Relaxed structures: ZrGeO4

Biaxial strain was applied to ZrGeO4 in the (001) plane. Positive strain is tensile. Indices refer to the conventional cell of the ordered crystal (Cmmm). The atoms and the rest of the lattice relaxed, so that the only stress is the imposed one.

ZrGeO4 (Cmmm), relaxed in SG4 (VASP):
{"group": "Cmmm", "cell": {"a": 6.532, "b": 6.676, "c": 3.058}, "sites": [["Ge", "2c", 0, 0.5, 0.5], ["O", "4h", 0.2107, 0, 0.5], ["O", "4i", 0, 0.3165, 0], ["Zr", "2a", 0, 0, 0]]}

ZrGeO4 (Cmmm), -0.75% biaxial strain in the (001) plane, relaxed in HSE06 (VASP):
{"group": "Cmmm", "cell": {"a": 6.456, "b": 6.614, "c": 3.075}, "sites": [["Ge", "2c", 0, 0.5, 0.5], ["O", "4h", 0.2116, 0, 0.5], ["O", "4i", 0, 0.3173, 0], ["Zr", "2a", 0, 0, 0]]}

ZrGeO4 (Cmmm), -0.75% biaxial strain in the (001) plane, relaxed in PBEsol (VASP):
{"group": "Cmmm", "cell": {"a": 6.488, "b": 6.628, "c": 3.076}, "sites": [["Ge", "2c", 0, 0.5, 0.5], ["O", "4h", 0.2108, 0, 0.5], ["O", "4i", 0, 0.3163, 0], ["Zr", "2a", 0, 0, 0]]}

ZrGeO4 (Cmmm), -0.75% biaxial strain in the (001) plane, relaxed in r2SCAN (VASP):
{"group": "Cmmm", "cell": {"a": 6.48, "b": 6.632, "c": 3.082}, "sites": [["Ge", "2c", 0, 0.5, 0.5], ["O", "4h", 0.2119, 0, 0.5], ["O", "4i", 0, 0.317, 0], ["Zr", "2a", 0, 0, 0]]}

ZrGeO4 (Cmmm), -0.75% biaxial strain in the (001) plane, relaxed in SG4 (VASP):
{"group": "Cmmm", "cell": {"a": 6.483, "b": 6.626, "c": 3.074}, "sites": [["Ge", "2c", 0, 0.5, 0.5], ["O", "4h", 0.2108, 0, 0.5], ["O", "4i", 0, 0.3164, 0], ["Zr", "2a", 0, 0, 0]]}

ZrGeO4 (Cmmm), +0.75% biaxial strain in the (001) plane, relaxed in HSE06 (VASP):
{"group": "Cmmm", "cell": {"a": 6.554, "b": 6.714, "c": 3.045}, "sites": [["Ge", "2c", 0, 0.5, 0.5], ["O", "4h", 0.2112, 0, 0.5], ["O", "4i", 0, 0.3179, 0], ["Zr", "2a", 0, 0, 0]]}

ZrGeO4 (Cmmm), +0.75% biaxial strain in the (001) plane, relaxed in PBEsol (VASP):
{"group": "Cmmm", "cell": {"a": 6.586, "b": 6.729, "c": 3.045}, "sites": [["Ge", "2c", 0, 0.5, 0.5], ["O", "4h", 0.2105, 0, 0.5], ["O", "4i", 0, 0.3167, 0], ["Zr", "2a", 0, 0, 0]]}

ZrGeO4 (Cmmm), +0.75% biaxial strain in the (001) plane, relaxed in r2SCAN (VASP):
{"group": "Cmmm", "cell": {"a": 6.578, "b": 6.732, "c": 3.052}, "sites": [["Ge", "2c", 0, 0.5, 0.5], ["O", "4h", 0.2117, 0, 0.5], ["O", "4i", 0, 0.3174, 0], ["Zr", "2a", 0, 0, 0]]}

ZrGeO4 (Cmmm), +0.75% biaxial strain in the (001) plane, relaxed in SG4 (VASP):
{"group": "Cmmm", "cell": {"a": 6.581, "b": 6.726, "c": 3.043}, "sites": [["Ge", "2c", 0, 0.5, 0.5], ["O", "4h", 0.2105, 0, 0.5], ["O", "4i", 0, 0.3168, 0], ["Zr", "2a", 0, 0, 0]]}

ZrGeO4 (Cmmm), +1.5% biaxial strain in the (001) plane, relaxed in HSE06 (VASP):
{"group": "Cmmm", "cell": {"a": 6.602, "b": 6.764, "c": 3.031}, "sites": [["Ge", "2c", 0, 0.5, 0.5], ["O", "4h", 0.2108, 0, 0.5], ["O", "4i", 0, 0.3183, 0], ["Zr", "2a", 0, 0, 0]]}

ZrGeO4 (Cmmm), +1.5% biaxial strain in the (001) plane, relaxed in PBEsol (VASP):
{"group": "Cmmm", "cell": {"a": 6.635, "b": 6.779, "c": 3.032}, "sites": [["Ge", "2c", 0, 0.5, 0.5], ["O", "4h", 0.2102, 0, 0.5], ["O", "4i", 0, 0.317, 0], ["Zr", "2a", 0, 0, 0]]}

ZrGeO4 (Cmmm), +1.5% biaxial strain in the (001) plane, relaxed in SG4 (VASP):
{"group": "Cmmm", "cell": {"a": 6.63, "b": 6.776, "c": 3.029}, "sites": [["Ge", "2c", 0, 0.5, 0.5], ["O", "4h", 0.2102, 0, 0.5], ["O", "4i", 0, 0.3171, 0], ["Zr", "2a", 0, 0, 0]]}

ZrGeO4 (Cmmm), +1.5% biaxial strain in the (001) plane, other dimensions held, relaxed in HSE06 (VASP):
{"group": "Cmmm", "cell": {"a": 6.602, "b": 6.764, "c": 3.059}, "sites": [["Ge", "2c", 0, 0.5, 0.5], ["O", "4h", 0.2103, 0, 0.5], ["O", "4i", 0, 0.3184, 0], ["Zr", "2a", 0, 0, 0]]}

ZrGeO4 (Cmmm), +1.5% biaxial strain in the (001) plane, other dimensions held, relaxed in PBEsol (VASP):
{"group": "Cmmm", "cell": {"a": 6.635, "b": 6.779, "c": 3.06}, "sites": [["Ge", "2c", 0, 0.5, 0.5], ["O", "4h", 0.2096, 0, 0.5], ["O", "4i", 0, 0.3171, 0], ["Zr", "2a", 0, 0, 0]]}

ZrGeO4 (Cmmm), +1.5% biaxial strain in the (001) plane, other dimensions held, relaxed in r2SCAN (VASP):
{"group": "Cmmm", "cell": {"a": 6.627, "b": 6.782, "c": 3.066}, "sites": [["Ge", "2c", 0, 0.5, 0.5], ["O", "4h", 0.2109, 0, 0.5], ["O", "4i", 0, 0.3179, 0], ["Zr", "2a", 0, 0, 0]]}

ZrGeO4 (Cmmm), +1.5% biaxial strain in the (001) plane, other dimensions held, relaxed in SG4 (VASP):
{"group": "Cmmm", "cell": {"a": 6.63, "b": 6.776, "c": 3.058}, "sites": [["Ge", "2c", 0, 0.5, 0.5], ["O", "4h", 0.2096, 0, 0.5], ["O", "4i", 0, 0.3172, 0], ["Zr", "2a", 0, 0, 0]]}
